Relaxed structures: ZnSiO3

Films of ZnSiO3 with (010) faces were cut to different thicknesses. Each has the bulk's composition, and bare surfaces. Indices refer to the conventional cell of the ordered crystal (Pnc2). The in-plane lattice was held at the bulk's, and all atoms relaxed.

ZnSiO3 (Pnc2), relaxed in r2SCAN:
{"group": "Pnc2", "cell": {"a": 4.963, "b": 7.202, "c": 4.84}, "sites": [["O", "2a", 0, 0, 0.1043], ["O", "2b", 0.5, 0, 0.9744], ["O", "4c", 0.1825, 0.1852, 0.5735], ["O", "4c", 0.3657, 0.6327, 0.88], ["Si", "4c", 0.2913, 0.1019, 0.2489], ["Zn", "4c", 0.2071, 0.6291, 0.2583]]}

ZnSiO3 (Pnc2), relaxed in r2SCAN+D3(BJ)-ATM:
{"group": "Pnc2", "cell": {"a": 4.954, "b": 7.185, "c": 4.831}, "sites": [["O", "2a", 0, 0, 0.1042], ["O", "2b", 0.5, 0, 0.974], ["O", "4c", 0.1823, 0.185, 0.574], ["O", "4c", 0.3658, 0.6329, 0.88], ["Si", "4c", 0.2914, 0.102, 0.2488], ["Zn", "4c", 0.2065, 0.629, 0.2582]]}

The (010) surface of ZnSiO3 (Pnc2), 3.6 Å film, relaxed in HSE06:
10
Lattice="4.8421 0 0 0 4.9599 0 0 0 15.6694" pbc="T T F"
O 0.567 1.984 6.732
O 4.616 4.314 6.664
Zn 3.66 1.059 6.944
Si 1.012 3.564 7.399
O 1.98 0 7.835
O 2.52 2.48 7.835
Si 1.012 1.396 8.271
Zn 3.66 3.901 8.725
O 0.567 2.976 8.938
O 4.616 0.646 9.006

The (010) surface of ZnSiO3 (Pnc2), 3.6 Å film, relaxed in PBEsol:
10
Lattice="4.8426 0 0 0 4.9669 0 0 0 15.6694" pbc="T T F"
O 4.598 4.324 6.649
O 0.574 1.984 6.719
Zn 3.665 1.063 6.966
Si 1.007 3.572 7.388
O 1.986 0 7.835
O 2.539 2.483 7.835
Si 1.007 1.395 8.282
Zn 3.665 3.904 8.703
O 0.574 2.983 8.95
O 4.598 0.643 9.021

The (010) surface of ZnSiO3 (Pnc2), 3.6 Å film, relaxed in r2SCAN:
10
Lattice="4.84 0 0 0 4.963 0 0 0 15.6694" pbc="T T F"
O 0.571 1.981 6.731
O 4.604 4.316 6.66
Zn 3.658 1.058 6.953
Si 1.01 3.566 7.39
O 1.979 0 7.835
O 2.534 2.482 7.835
Si 1.01 1.397 8.279
Zn 3.658 3.905 8.716
O 0.571 2.982 8.939
O 4.604 0.647 9.01

The (010) surface of ZnSiO3 (Pnc2), 3.6 Å film, relaxed in r2SCAN+D3(BJ)-ATM:
10
Lattice="4.8308 0 0 0 4.9541 0 0 0 15.6694" pbc="T T F"
O 0.571 1.976 6.731
O 4.595 4.309 6.657
Zn 3.649 1.056 6.95
Si 1.009 3.56 7.389
O 1.976 0 7.835
O 2.532 2.477 7.835
Si 1.009 1.394 8.281
Zn 3.649 3.898 8.72
O 0.571 2.978 8.939
O 4.595 0.645 9.012

The (010) surface of ZnSiO3 (Pnc2), 7.2 Å film, relaxed in HSE06:
20
Lattice="4.8421 0 0 0 4.9599 0 0 0 19.2779" pbc="T T F"
O 0.626 2.48 6.061
Zn 4.029 1.344 6.592
O 4.073 4.447 6.995
Si 0.615 3.632 7.166
O 1.615 4.902 7.492
O 2.789 2.103 7.841
Si 1.592 1.227 8.629
Zn 3.153 3.846 8.646
O 0.659 2.77 8.655
O 0.217 0.529 9.488
O 2.638 0.529 9.79
Si 4.013 1.227 10.649
O 3.08 2.77 10.623
Zn 0.732 3.846 10.632
O 0.368 2.103 11.437
O 4.036 4.902 11.786
Si 3.036 3.632 12.112
O 1.652 4.447 12.283
Zn 1.608 1.344 12.686
O 3.047 2.48 13.217

The (010) surface of ZnSiO3 (Pnc2), 7.2 Å film, relaxed in PBEsol:
20
Lattice="4.8426 0 0 0 4.9669 0 0 0 19.2779" pbc="T T F"
O 0.634 2.459 6.074
Zn 4.059 1.338 6.648
O 4.059 4.446 6.99
Si 0.616 3.634 7.171
O 1.623 4.916 7.479
O 2.787 2.121 7.839
Si 1.583 1.234 8.626
O 0.652 2.788 8.683
Zn 3.158 3.857 8.663
O 0.199 0.524 9.474
O 2.62 0.524 9.804
O 3.073 2.788 10.595
Zn 0.737 3.857 10.615
Si 4.004 1.234 10.652
O 0.366 2.121 11.439
O 4.044 4.916 11.799
Si 3.037 3.634 12.107
O 1.637 4.446 12.288
Zn 1.638 1.338 12.63
O 3.056 2.459 13.203

The (010) surface of ZnSiO3 (Pnc2), 7.2 Å film, relaxed in r2SCAN:
20
Lattice="4.84 0 0 0 4.963 0 0 0 19.2779" pbc="T T F"
O 0.632 2.474 6.073
Zn 4.043 1.339 6.618
O 4.058 4.443 6.998
Si 0.61 3.638 7.167
O 1.611 4.912 7.485
O 2.801 2.103 7.854
Si 1.589 1.229 8.628
O 0.664 2.783 8.664
Zn 3.152 3.848 8.661
O 0.2 0.527 9.475
O 2.62 0.527 9.803
Si 4.009 1.229 10.649
O 3.084 2.783 10.614
Zn 0.732 3.848 10.617
O 0.381 2.103 11.424
O 4.031 4.912 11.792
Si 3.03 3.638 12.111
O 1.638 4.443 12.28
Zn 1.623 1.339 12.66
O 3.052 2.474 13.205

The (010) surface of ZnSiO3 (Pnc2), 7.2 Å film, relaxed in r2SCAN+D3(BJ)-ATM:
20
Lattice="4.8308 0 0 0 4.9541 0 0 0 19.2779" pbc="T T F"
O 0.639 2.464 6.079
Zn 4.034 1.335 6.624
O 4.049 4.431 6.994
Si 0.612 3.631 7.169
O 1.609 4.905 7.488
O 2.799 2.1 7.863
Si 1.581 1.229 8.631
O 0.662 2.781 8.668
Zn 3.151 3.846 8.666
O 0.187 0.525 9.467
O 2.603 0.525 9.811
Si 3.997 1.229 10.647
O 3.077 2.781 10.61
Zn 0.736 3.846 10.612
O 0.383 2.1 11.415
O 4.024 4.905 11.79
Si 3.027 3.631 12.109
O 1.634 4.431 12.284
Zn 1.619 1.335 12.654
O 3.054 2.464 13.199

The (010) surface of ZnSiO3 (Pnc2), 10.8 Å film, relaxed in HSE06:
30
Lattice="4.8421 0 0 0 4.9599 0 0 0 22.8864" pbc="T T F"
O 0.6 2.691 6.143
Zn 3.926 1.622 6.668
O 4.038 4.698 6.908
Si 0.604 3.936 7.142
O 1.591 0.238 7.504
O 2.695 2.365 7.924
Si 1.425 1.523 8.62
O 0.617 3.193 8.677
Zn 3.298 4.113 8.672
O 4.759 1.024 9.285
O 2.325 0.785 9.969
Zn 1.181 3.955 10.445
O 3.083 3.156 10.502
Si 3.804 1.468 10.678
O 4.487 0 11.443
O 0.25 2.48 11.443
Si 3.804 3.492 12.209
Zn 1.181 1.005 12.441
O 3.083 1.804 12.384
O 2.325 4.175 12.918
O 4.759 3.936 13.601
Zn 3.298 0.847 14.214
O 0.617 1.767 14.209
Si 1.425 3.437 14.266
O 2.695 2.595 14.962
O 1.591 4.722 15.382
Si 0.604 1.024 15.744
O 4.038 0.262 15.978
Zn 3.926 3.338 16.219
O 0.6 2.269 16.744

The (010) surface of ZnSiO3 (Pnc2), 10.8 Å film, relaxed in PBEsol:
30
Lattice="4.8426 0 0 0 4.9669 0 0 0 22.8864" pbc="T T F"
O 0.617 2.618 6.188
Zn 3.943 1.587 6.738
O 4.053 4.67 6.882
Si 0.622 3.903 7.16
O 1.627 0.204 7.52
O 2.686 2.375 7.922
Si 1.409 1.517 8.616
O 0.605 3.187 8.719
Zn 3.302 4.124 8.67
O 4.721 0.998 9.255
O 2.294 0.789 9.99
O 3.08 3.166 10.497
Zn 1.193 3.964 10.457
Si 3.795 1.466 10.676
O 4.492 0 11.443
O 0.254 2.483 11.443
Si 3.795 3.501 12.211
Zn 1.193 1.003 12.429
O 3.08 1.801 12.39
O 2.294 4.178 12.897
O 4.721 3.969 13.631
Zn 3.302 0.843 14.216
O 0.605 1.78 14.167
Si 1.409 3.45 14.27
O 2.686 2.591 14.965
O 1.627 4.763 15.366
Si 0.622 1.064 15.726
O 4.053 0.297 16.004
Zn 3.943 3.38 16.149
O 0.617 2.349 16.698

The (010) surface of ZnSiO3 (Pnc2), 10.8 Å film, relaxed in r2SCAN:
30
Lattice="4.84 0 0 0 4.963 0 0 0 22.8864" pbc="T T F"
O 0.603 2.68 6.155
Zn 3.933 1.617 6.692
O 4.03 4.695 6.907
Si 0.602 3.936 7.145
O 1.591 0.238 7.503
O 2.698 2.368 7.931
Si 1.422 1.524 8.619
O 0.615 3.2 8.687
Zn 3.297 4.117 8.677
O 4.747 1.021 9.277
O 2.316 0.784 9.975
Zn 1.188 3.962 10.449
O 3.082 3.16 10.5
Si 3.803 1.466 10.676
O 4.488 0 11.443
O 0.257 2.482 11.443
Si 3.803 3.497 12.21
Zn 1.188 1.002 12.437
O 3.082 1.803 12.387
O 2.316 4.179 12.911
O 4.747 3.942 13.61
Zn 3.297 0.846 14.209
O 0.615 1.763 14.199
Si 1.422 3.439 14.267
O 2.698 2.595 14.955
O 1.591 4.725 15.384
Si 0.602 1.027 15.741
O 4.03 0.268 15.979
Zn 3.933 3.346 16.194
O 0.603 2.283 16.731

The (010) surface of ZnSiO3 (Pnc2), 10.8 Å film, relaxed in r2SCAN+D3(BJ)-ATM:
30
Lattice="4.8308 0 0 0 4.9541 0 0 0 22.8864" pbc="T T F"
O 0.611 2.658 6.17
Zn 3.922 1.607 6.704
O 4.03 4.677 6.905
Si 0.608 3.919 7.154
O 1.598 0.227 7.519
O 2.691 2.363 7.94
Si 1.415 1.518 8.627
O 0.609 3.187 8.698
Zn 3.296 4.113 8.683
O 4.728 1.01 9.276
O 2.302 0.785 9.987
O 3.076 3.153 10.5
Zn 1.187 3.955 10.454
Si 3.792 1.463 10.679
O 4.476 0 11.443
O 0.257 2.477 11.443
Si 3.792 3.491 12.207
Zn 1.187 0.999 12.432
O 3.076 1.801 12.387
O 2.302 4.169 12.899
O 4.728 3.944 13.61
Zn 3.296 0.841 14.204
O 0.609 1.767 14.188
Si 1.415 3.436 14.259
O 2.691 2.591 14.946
O 1.598 4.727 15.367
Si 0.608 1.036 15.732
O 4.03 0.277 15.981
Zn 3.922 3.347 16.182
O 0.611 2.296 16.717

The (010) surface of ZnSiO3 (Pnc2), 14.4 Å film, relaxed in HSE06:
40
Lattice="4.8421 0 0 0 4.9599 0 0 0 26.4948" pbc="T T F"
O 0.586 2.54 6.149
Zn 3.916 1.467 6.662
O 4.026 4.544 6.918
Si 0.587 3.778 7.158
O 1.576 0.081 7.515
O 2.685 2.202 7.914
Si 1.416 1.375 8.628
O 0.615 3.035 8.691
Zn 3.247 3.966 8.655
O 4.755 0.869 9.303
O 2.31 0.639 9.974
O 3.059 3.003 10.463
Zn 1.144 3.8 10.493
Si 3.796 1.322 10.67
O 0.195 2.349 11.475
O 4.425 4.814 11.465
Si 3.672 3.372 12.161
Zn 1.237 0.874 12.434
O 3.056 1.663 12.354
O 2.12 3.909 12.776
O 4.541 3.909 13.719
Zn 3.658 0.874 14.06
O 0.635 1.663 14.14
Si 1.251 3.372 14.334
O 2.616 2.349 15.02
O 2.003 4.814 15.03
Si 1.375 1.322 15.825
O 0.637 3.003 16.032
Zn 3.565 3.8 16.002
O 4.731 0.639 16.521
O 2.334 0.869 17.192
O 3.036 3.035 17.804
Zn 0.826 3.966 17.84
Si 3.837 1.375 17.867
O 0.264 2.202 18.581
O 3.997 0.081 18.98
Si 3.008 3.778 19.336
O 1.605 4.544 19.577
Zn 1.495 1.467 19.833
O 3.007 2.54 20.345

The (010) surface of ZnSiO3 (Pnc2), 14.4 Å film, relaxed in PBEsol:
40
Lattice="4.8426 0 0 0 4.9669 0 0 0 26.4948" pbc="T T F"
O 0.603 2.481 6.19
Zn 3.933 1.445 6.728
O 4.038 4.529 6.888
Si 0.605 3.759 7.171
O 1.609 0.062 7.524
O 2.675 2.226 7.91
Si 1.399 1.38 8.62
O 0.602 3.043 8.728
Zn 3.258 3.988 8.653
O 4.716 0.855 9.266
O 2.28 0.653 9.991
O 3.059 3.026 10.456
Zn 1.158 3.821 10.498
Si 3.786 1.333 10.662
O 0.204 2.359 11.47
O 4.434 4.834 11.46
Si 3.675 3.391 12.164
Zn 1.232 0.881 12.433
O 3.05 1.674 12.357
O 2.109 3.93 12.771
O 4.53 3.93 13.724
Zn 3.654 0.881 14.062
O 0.628 1.674 14.138
Si 1.254 3.391 14.331
O 2.625 2.359 15.025
O 2.013 4.834 15.034
Si 1.365 1.333 15.832
O 0.637 3.026 16.039
Zn 3.579 3.821 15.997
O 4.701 0.653 16.504
O 2.295 0.855 17.229
O 3.023 3.043 17.767
Zn 0.837 3.988 17.842
Si 3.82 1.38 17.874
O 0.254 2.226 18.584
O 4.03 0.062 18.971
Si 3.026 3.759 19.324
O 1.617 4.529 19.607
Zn 1.512 1.445 19.767
O 3.025 2.481 20.305

The (010) surface of ZnSiO3 (Pnc2), 14.4 Å film, relaxed in r2SCAN:
40
Lattice="4.84 0 0 0 4.963 0 0 0 26.4948" pbc="T T F"
O 0.59 2.529 6.161
Zn 3.923 1.462 6.686
O 4.017 4.542 6.914
Si 0.585 3.778 7.159
O 1.577 0.08 7.514
O 2.687 2.207 7.921
Si 1.411 1.375 8.627
O 0.611 3.042 8.699
Zn 3.249 3.97 8.66
O 4.741 0.866 9.292
O 2.3 0.64 9.981
O 3.057 3.008 10.461
Zn 1.149 3.809 10.493
Si 3.794 1.322 10.668
O 0.203 2.35 11.472
O 4.425 4.818 11.464
Si 3.672 3.378 12.163
Zn 1.239 0.873 12.43
O 3.055 1.666 12.36
O 2.116 3.916 12.773
O 4.536 3.916 13.722
Zn 3.659 0.873 14.065
O 0.635 1.666 14.135
Si 1.252 3.378 14.332
O 2.623 2.35 15.023
O 2.005 4.818 15.031
Si 1.374 1.322 15.827
O 0.637 3.008 16.033
Zn 3.569 3.809 16.002
O 4.72 0.64 16.514
O 2.321 0.866 17.202
O 3.031 3.042 17.796
Zn 0.829 3.97 17.835
Si 3.831 1.375 17.868
O 0.267 2.207 18.574
O 3.997 0.08 18.981
Si 3.005 3.778 19.335
O 1.597 4.542 19.58
Zn 1.503 1.462 19.809
O 3.01 2.529 20.334

The (010) surface of ZnSiO3 (Pnc2), 14.4 Å film, relaxed in r2SCAN+D3(BJ)-ATM:
40
Lattice="4.8308 0 0 0 4.9541 0 0 0 26.4948" pbc="T T F"
O 0.597 2.51 6.178
Zn 3.911 1.456 6.702
O 4.018 4.528 6.917
Si 0.592 3.764 7.172
O 1.584 0.072 7.535
O 2.68 2.205 7.935
Si 1.405 1.373 8.64
O 0.604 3.032 8.713
Zn 3.251 3.969 8.671
O 4.721 0.857 9.296
O 2.285 0.646 9.999
O 3.051 3.007 10.466
Zn 1.148 3.807 10.499
Si 3.783 1.323 10.676
O 0.204 2.348 11.473
O 4.415 4.814 11.47
Si 3.664 3.375 12.167
Zn 1.237 0.873 12.428
O 3.05 1.669 12.365
O 2.108 3.913 12.772
O 4.523 3.913 13.723
Zn 3.652 0.873 14.067
O 0.634 1.669 14.129
Si 1.249 3.375 14.328
O 2.62 2.348 15.022
O 1.999 4.814 15.025
Si 1.367 1.323 15.819
O 0.635 3.007 16.029
Zn 3.563 3.807 15.995
O 4.7 0.646 16.496
O 2.306 0.857 17.199
O 3.019 3.032 17.781
Zn 0.836 3.969 17.824
Si 3.82 1.373 17.855
O 0.265 2.205 18.56
O 3.999 0.072 18.96
Si 3.007 3.764 19.323
O 1.602 4.528 19.578
Zn 1.496 1.456 19.793
O 3.013 2.51 20.317
